Relaxed structures: Ta2W2CN

A uniaxial stress strained Ta2W2CN along [100]. Positive strain is tensile. Indices refer to the conventional cell of the ordered crystal (P2/m). The atoms and the rest of the lattice relaxed, so that the only stress is the imposed one.

Ta2W2CN (P2/m), -1.5% uniaxial strain along [100], relaxed in r2SCAN (VASP):
{"group": "P2/m", "cell": {"a": 4.695, "b": 3.079, "c": 5.37, "beta": 90.15}, "sites": [["C", "1a", 0, 0, 0], ["N", "1f", 0, 0.5, 0.5], ["Ta", "2m", 0.2542, 0, 0.3336], ["W", "2n", 0.2582, 0.5, 0.8479]]}

Ta2W2CN (P2/m), -1.5% uniaxial strain along [100], relaxed in PBEsol (VASP):
{"group": "P2/m", "cell": {"a": 4.656, "b": 3.07, "c": 5.351, "beta": 90.1}, "sites": [["C", "1a", 0, 0, 0], ["N", "1f", 0, 0.5, 0.5], ["Ta", "2m", 0.2535, 0, 0.3332], ["W", "2n", 0.2552, 0.5, 0.8439]]}

Ta2W2CN (P2/m), -0.75% uniaxial strain along [100], relaxed in r2SCAN (VASP):
{"group": "P2/m", "cell": {"a": 4.731, "b": 3.073, "c": 5.35, "beta": 90.14}, "sites": [["C", "1a", 0, 0, 0], ["N", "1f", 0, 0.5, 0.5], ["Ta", "2m", 0.2547, 0, 0.3342], ["W", "2n", 0.2585, 0.5, 0.8485]]}

Ta2W2CN (P2/m), -0.75% uniaxial strain along [100], relaxed in PBEsol (VASP):
{"group": "P2/m", "cell": {"a": 4.691, "b": 3.063, "c": 5.335, "beta": 90.1}, "sites": [["C", "1a", 0, 0, 0], ["N", "1f", 0, 0.5, 0.5], ["Ta", "2m", 0.2538, 0, 0.3336], ["W", "2n", 0.2554, 0.5, 0.8444]]}

Ta2W2CN (P2/m), +0.75% uniaxial strain along [100], relaxed in r2SCAN (VASP):
{"group": "P2/m", "cell": {"a": 4.802, "b": 3.059, "c": 5.31, "beta": 90.11}, "sites": [["C", "1a", 0, 0, 0], ["N", "1f", 0, 0.5, 0.5], ["Ta", "2m", 0.2556, 0, 0.3357], ["W", "2n", 0.2592, 0.5, 0.8501]]}

Ta2W2CN (P2/m), +0.75% uniaxial strain along [100], relaxed in PBEsol (VASP):
{"group": "P2/m", "cell": {"a": 4.762, "b": 3.049, "c": 5.3, "beta": 90.11}, "sites": [["C", "1a", 0, 0, 0], ["N", "1f", 0, 0.5, 0.5], ["Ta", "2m", 0.2545, 0, 0.3348], ["W", "2n", 0.2561, 0.5, 0.8457]]}

Ta2W2CN (P2/m), +1.5% uniaxial strain along [100], relaxed in r2SCAN (VASP):
{"group": "P2/m", "cell": {"a": 4.838, "b": 3.052, "c": 5.293, "beta": 90.12}, "sites": [["C", "1a", 0, 0, 0], ["N", "1f", 0, 0.5, 0.5], ["Ta", "2m", 0.256, 0, 0.3363], ["W", "2n", 0.2595, 0.5, 0.8508]]}

Ta2W2CN (P2/m), +1.5% uniaxial strain along [100], relaxed in PBEsol (VASP):
{"group": "P2/m", "cell": {"a": 4.797, "b": 3.041, "c": 5.281, "beta": 90.11}, "sites": [["C", "1a", 0, 0, 0], ["N", "1f", 0, 0.5, 0.5], ["Ta", "2m", 0.2549, 0, 0.3354], ["W", "2n", 0.2566, 0.5, 0.8465]]}

Ta2W2CN (P2/m), +1.5% uniaxial strain along [100], other dimensions held, relaxed in r2SCAN (VASP):
{"group": "P2/m", "cell": {"a": 4.838, "b": 3.066, "c": 5.33, "beta": 90.12}, "sites": [["C", "1a", 0, 0, 0], ["N", "1f", 0, 0.5, 0.5], ["Ta", "2m", 0.2549, 0, 0.3361], ["W", "2n", 0.2594, 0.5, 0.8515]]}

Ta2W2CN (P2/m), +1.5% uniaxial strain along [100], other dimensions held, relaxed in PBEsol (VASP):
{"group": "P2/m", "cell": {"a": 4.797, "b": 3.055, "c": 5.318, "beta": 90.1}, "sites": [["C", "1a", 0, 0, 0], ["N", "1f", 0, 0.5, 0.5], ["Ta", "2m", 0.2537, 0, 0.3348], ["W", "2n", 0.2559, 0.5, 0.8464]]}
